Relaxed structures: Rh3Ga

Films of Rh3Ga with (100) faces were cut to different thicknesses. Each has the bulk's composition, and bare surfaces. Indices refer to the conventional cell of the ordered crystal (Pmmn). On the hexagonal axes of the simpler crystal in which Ga and Rh aren't told apart, (100) is of the type {0001}. The in-plane lattice was held at the bulk's, and all atoms relaxed.

Rh3Ga (Pmmn), relaxed in PBEsol:
{"group": "Pmmn", "origin": 2, "cell": {"a": 4.373, "b": 5.437, "c": 4.575}, "sites": [["Ga", "2b", 0.25, 0.75, 0.1689], ["Rh", "2a", 0.25, 0.25, 0.1669], ["Rh", "4e", 0.25, 0.5017, 0.669]]}

The (100) surface of Rh3Ga (Pmmn), 4.4 Å film, relaxed in r2SCAN:
8
Lattice="5.4639 0 0 0 4.5907 0 0 0 15.1867" pbc="T T F"
Ga 0 0.781 6.408
Rh 2.732 0.739 6.579
Rh 1.382 3.089 6.564
Rh 4.082 3.089 6.564
Rh 1.35 1.502 8.623
Rh 4.114 1.502 8.623
Rh 0 3.852 8.607
Ga 2.732 3.81 8.779

The (100) surface of Rh3Ga (Pmmn), 4.4 Å film, relaxed in PBEsol:
8
Lattice="5.4369 0 0 0 4.5746 0 0 0 15.1867" pbc="T T F"
Ga 0 0.768 6.4
Rh 2.718 0.726 6.583
Rh 1.377 3.064 6.568
Rh 4.059 3.064 6.568
Rh 1.341 1.51 8.619
Rh 4.096 1.51 8.619
Rh 0 3.849 8.604
Ga 2.718 3.806 8.787

The (100) surface of Rh3Ga (Pmmn), 6.6 Å film, relaxed in r2SCAN:
12
Lattice="5.4639 0 0 0 4.5907 0 0 0 17.3735" pbc="T T F"
Ga 0 0.784 6.441
Rh 2.732 0.76 6.562
Rh 1.38 3.09 6.555
Rh 4.084 3.09 6.555
Rh 1.365 1.499 8.687
Rh 4.099 1.499 8.687
Rh 0 3.806 8.687
Ga 2.732 3.797 8.687
Rh 2.732 0.76 10.812
Rh 1.38 3.09 10.818
Rh 4.084 3.09 10.818
Ga 0 0.784 10.933

The (100) surface of Rh3Ga (Pmmn), 6.6 Å film, relaxed in PBEsol:
12
Lattice="5.4369 0 0 0 4.5746 0 0 0 17.3735" pbc="T T F"
Ga 0 0.778 6.437
Rh 2.718 0.758 6.57
Rh 1.375 3.075 6.565
Rh 4.062 3.075 6.565
Rh 1.355 1.499 8.687
Rh 4.082 1.499 8.687
Rh 0 3.797 8.687
Ga 2.718 3.788 8.687
Rh 2.718 0.758 10.804
Rh 1.375 3.075 10.808
Rh 4.062 3.075 10.808
Ga 0 0.778 10.936

The (100) surface of Rh3Ga (Pmmn), 8.7 Å film, relaxed in r2SCAN:
16
Lattice="5.4639 0 0 0 4.5907 0 0 0 19.5602" pbc="T T F"
Rh 2.732 0.744 6.55
Ga 0 0.779 6.466
Rh 1.375 3.081 6.543
Rh 4.089 3.081 6.543
Rh 1.379 1.507 8.689
Rh 4.085 1.507 8.689
Rh 0 3.818 8.672
Ga 2.732 3.805 8.686
Ga 0 0.786 10.874
Rh 2.732 0.773 10.888
Rh 1.353 3.084 10.872
Rh 4.111 3.084 10.872
Rh 1.357 1.51 13.017
Rh 4.107 1.51 13.017
Rh 0 3.846 13.01
Ga 2.732 3.812 13.094

The (100) surface of Rh3Ga (Pmmn), 8.7 Å film, relaxed in PBEsol:
16
Lattice="5.4369 0 0 0 4.5746 0 0 0 19.5602" pbc="T T F"
Ga 0 0.779 6.468
Rh 2.718 0.75 6.565
Rh 1.37 3.074 6.56
Rh 4.067 3.074 6.56
Rh 1.369 1.513 8.69
Rh 4.068 1.513 8.69
Rh 0 3.808 8.688
Ga 2.718 3.799 8.694
Ga 0 0.775 10.866
Rh 2.718 0.767 10.872
Rh 1.35 3.061 10.87
Rh 4.087 3.061 10.87
Rh 1.348 1.501 13
Rh 4.088 1.501 13
Rh 0 3.824 12.995
Ga 2.718 3.796 13.093
